Computed properties of SbP5 (Cm)

SbP5 was modelled from AsP5 (Cm) by replacing As by Sb.

The geometry is from r2SCAN+D3(BJ) (VASP, 450 eV cutoff) under symmetry constraints. Single-point runs followed with the hybrid HSE06+D3(BJ) (VASP).

Computing times, on virtual CPUs of a shared Intel Xeon server
Method | k-points | One run
r2SCAN+D3(BJ) (VASP) | 11×11×11 | 4.1 min on 4 CPUs
r2SCAN+D4 (VASP) | 11×11×11 | 10 min on 1 CPU
TASK (VASP) | 11×11×11 | 4.7 min on 2 CPUs
r2SCAN0 (VASP) | 5×5×5 | 5.8 min on 12 CPUs
HSE06+D3(BJ) (VASP) | 5×5×5 | 11 min on 16 CPUs
One run is the wall time to compute the 6-atom cell from scratch, at fixed geometry with those k-points, plus any analysis of its bands, orbitals and charges, which differs between methods. Semilocal runs correct the energies, forces and stresses of r2SCAN0 (VASP) and HSE06+D3(BJ) (VASP) for a coarse k-mesh, and a single run's time leaves them out.

Spin-orbit coupling is left out of the properties listed below, though the crystal holds Sb. The formation energy's elemental references include orthorhombic P. For the thermal conductivity, force constants were fitted to randomly displaced supercells, with k-meshes of their own, for the phonons' Boltzmann equation with three-phonon, four-phonon and isotope scattering. The crystal is perfect, ordered and at its 0 K volume, and conduction and scattering by electrons are left out. With r2SCAN or PBEsol, half of about 90 measured crystals came within a fifth and nine in ten within a factor of 2, not counting the softest and most anharmonic, for which no value is given. Where no program gave Born charges under r2SCAN, PBEsol's were used, which in eleven tests changed a value by up to 4%. In about ten layered crystals, r2SCAN with dispersion was typically 40% too high along the layers, and 0.8 to 2.2 times the measured value across them. A random alloy can conduct several times less than an ordered one, and tens of times less if its masses differ widely. A learned potential lacks long-range dipole forces, and is typically 10 to 25% from DFT. The HSE06+D3(BJ) k-mesh is coarse, which can put its gap about 0.05 eV off.

The crystal is monoclinic (Cm). Its primitive cell in fractional coordinates:
a, b, c = 3.44, 5.684, 7.205 Å; α, β, γ = 77.47°, 103.81°, 107.61°
P 0.96 0.4207 0.4993
P 0.7381 0.6295 0.8467
P 0.5891 0.9277 0.2505
P 0.404 0.5158 0.2922
P 0.2022 0.7602 0.6441
Sb 0.0184 0.046 0.9908

At 0 K, r2SCAN+D3(BJ) finds no imaginary vibration at the zone centre. In r2SCAN+D3(BJ) it is unstable against its elements.

Property | Method and value
Band gap (eV) | r2SCAN+D3(BJ) gives 0.41, HSE06+D3(BJ) gives 0.71
Formation energy (eV/atom) | r2SCAN+D3(BJ) gives 0.088
Volume per atom (Å³) | r2SCAN+D3(BJ) gives 21.46
Mean lattice thermal conductivity at 300 K (W/(m K)) | r2SCAN+D3(BJ) gives 12.6

In r2SCAN+D3(BJ) the gap is indirect; the valence edge is mainly P p; the conduction edge is mainly P p and P s. r2SCAN0 typically makes a semiconductor's gap 0.7 eV too wide. The hybrid r2SCAN0 in the program VASP disagrees on the band gap, giving 1.42 eV. Rev-vdW-DF2 in the program VASP disagrees on the mean lattice thermal conductivity at 300 K, giving 8.0 W/(m K).